Ca2MnCoO6 (P4/mmm)

The starting structure is that of CaFeO3 (Pmma), with Fe replaced by equal parts of Mn and Co in one ordered arrangement.

Method
The geometry is from PBEsol (VASP, 520 eV cutoff) under symmetry constraints. Values from the machine-learned potential PET-OMat-S follow a separate relaxation.

Computing times, on virtual CPUs of a shared server
Method | k-points | One run
PBEsol (VASP) | 9×6×6 | 4.2 min on 2 CPUs
PET-OMat-S | n/a | under 1 s on 1 CPU
One run is the wall time to compute the 10-atom cell from scratch, at fixed geometry with those k-points, plus any analysis of its bands, orbitals and charges, which differs between methods.

A machine-learned potential finds that this structure, once disturbed, distorts and gains at least 56 meV per atom. The density of states is a broadened average over interpolated bands, and can be 20% or more from the value at the Fermi level itself. PBEsol often misses the gap of magnetic compounds like this one. The formation energy's elemental references include antiferromagnetic fcc Mn. Bulk Ca2MnCoO6 was computed with parallel spins. At its relaxed geometry under PBEsol, one antiparallel start ends about 85 meV per magnetic atom higher, and no other order was tried.

Structure
The crystal is tetragonal, P4/mmm (No. 123), with a = 5.276 Å, c = 3.657 Å. Its sites are O 4j (0.249, 0.249, 0), 1d (1/2, 1/2, 1/2), 1b (0, 0, 1/2); Ca 2e (0, 1/2, 1/2); Mn 1a (0, 0, 0); Co 1c (1/2, 1/2, 0).

Properties
Property | Method and value
Formation energy (eV/atom) | PBEsol gives −2.061
Spin moment per atom (μB) | PBEsol gives 0.47
Volume per atom (Å³) | PBEsol gives 10.18, PET-OMat-S gives 10.97
Bulk modulus (GPa) | PET-OMat-S gives 119
Density of states at E_F (states/eV per atom) | PBEsol gives 0.59

It has no band gap in PBEsol, and the states at the Fermi level are mainly Co d, O p and Mn d.

Stability
At 0 K, PET-OMat-S finds it unstable, with imaginary vibration at the zone centre (down to 190i cm⁻¹).